Cu3CoSb2 (P4mm)

This crystal was modelled from Cu3MnSb2 (P4mm; itself made from Cu2Sb by substitution) by replacing Mn by Co.

Structure relaxed by PBE in the program VASP. Relaxed separately: the machine-learned potential MACE-MPA-0.

Computing times, on virtual CPUs of a shared server
Method | k-points | One run
PBE (VASP) | 10×10×6 | 2.3 min on 2 CPUs
r2SCAN (VASP) | 10×10×6 | 5.3 min on 4 CPUs
MACE-MPA-0 | n/a | under 1 s on 1 CPU
One run is the wall time to compute the 6-atom cell from scratch, at fixed geometry with those k-points, plus any analysis of its bands, orbitals and charges, which differs between methods.

The density of states is a broadened average over interpolated bands, and can be 20% or more from the value at the Fermi level itself. The properties listed below are for a state without spin. A further run found that under PBE a magnetic state lies lower, so the missing moment comes from the set-up and isn't that functional's prediction.

Formation energy (eV/atom): PBE gives 0.086, MACE-MPA-0 gives 0.067
Volume per atom (Å³): PBE gives 15.76, MACE-MPA-0 gives 15.56
Bulk modulus (GPa): MACE-MPA-0 gives 106
Density of states at E_F (states/eV per atom): PBE gives 0.61

It has no band gap in PBE.

At 0 K, MACE-MPA-0 finds no imaginary vibration in a supercell of 48 atoms. In PBE it is unstable against its elements, as long as it has no moment.

The crystal is tetragonal (P4mm). Its primitive cell in POSCAR format:
Cu3CoSb2
1.0
3.8562 0 0
0 3.8562 0
0 0 6.3605
Co Cu Sb
1 3 2
Direct
0 0 0.7237
0 0.5 0.0013
0.5 0 0.0013
0.5 0.5 0.2668
0.5 0.5 0.6895
0 0 0.3173